Relaxed structures: GaAl3N4

One point defect at a time was put into strained GaAl3N4: Ga vacancy; N interstitial; Li interstitial. The perfect cell has 32 atoms. Its lattice was held, and the atoms relaxed.

A neutral Ga vacancy in GaAl3N4 (P-42m), under -3% of biaxial strain in the (001) plane, 32-atom cell, spin-polarized, relaxed in PBEsol (VASP):
{"group": "I-42m", "cell": {"a": 8.549, "c": 9.086}, "sites": [["Al", "8i", 0.2463, 0.2463, 0.9966], ["Al", "16j", 0.0032, 0.2503, 0.7484], ["Ga", "2b", 0, 0, 0.5], ["Ga", "4c", 0, 0.5, 0], ["N", "8i", 0.1296, 0.1296, 0.6246], ["N", "8i", 0.1348, 0.1348, 0.1374], ["N", "16j", 0.1271, 0.3728, 0.3723]]}

A neutral N interstitial in GaAl3N4 (P-42m), under -3% of biaxial strain in the (001) plane, 32-atom cell, spin-polarized, relaxed in PBEsol (VASP):
33
Lattice="-4.2745 4.2745 -4.5428 -4.2745 -4.2745 4.5428 4.2745 4.2745 4.5428" pbc="T T T"
N -5.309 3.192 -3.32
Al -2.205 4.308 -2.283
N -3.199 3.192 -1.193
N -1.142 5.427 -1.204
N -5.354 1.09 -1.144
Al -2.195 2.12 -0.074
Ga -4.226 4.319 -0.055
Ga -4.398 0.134 0.22
Al -2.02 6.306 0.18
N -7.474 1.06 1.049
N -5.324 3.21 1.049
N -1.167 3.205 0.994
N -5.442 -1.096 1.222
N -3.168 1.178 1.222
N -3.181 5.319 1.222
Al -0.099 2.096 2.021
Al -2.124 0.022 2.269
Al -4.297 2.216 2.26
Al -2.086 4.24 2.269
Al 0.045 6.372 2.269
N 0.86 3.426 2.735
N -3.192 -1.072 3.344
N -1.045 1.151 3.332
N -3.181 3.209 3.35
N 3.134 5.33 3.332
N 1.085 3.2 4.041
Al -2.151 -2.113 4.497
Ga -4.289 0.025 4.462
Al -2.11 2.206 4.469
Ga -4.308 4.237 4.488
N -3.195 1.178 5.536
Al -2.085 0.11 6.564
Al -0.011 2.135 6.811

A neutral Li interstitial in GaAl3N4 (P-42m), under -3% of biaxial strain in the (001) plane, 32-atom cell, relaxed in PBEsol (VASP):
{"group": "I-42m", "cell": {"a": 8.549, "c": 9.086}, "sites": [["Al", "8f", 0, 0.2488, 0], ["Al", "8g", 0, 0.2634, 0.5], ["Al", "8i", 0.2486, 0.2486, 0.2512], ["Ga", "4d", 0, 0.5, 0.25], ["Ga", "4e", 0, 0, 0.2419], ["Li", "2b", 0, 0, 0.5], ["N", "8i", 0.126, 0.126, 0.3815], ["N", "8i", 0.129, 0.129, 0.8781], ["N", "16j", 0.1252, 0.3701, 0.1243]]}
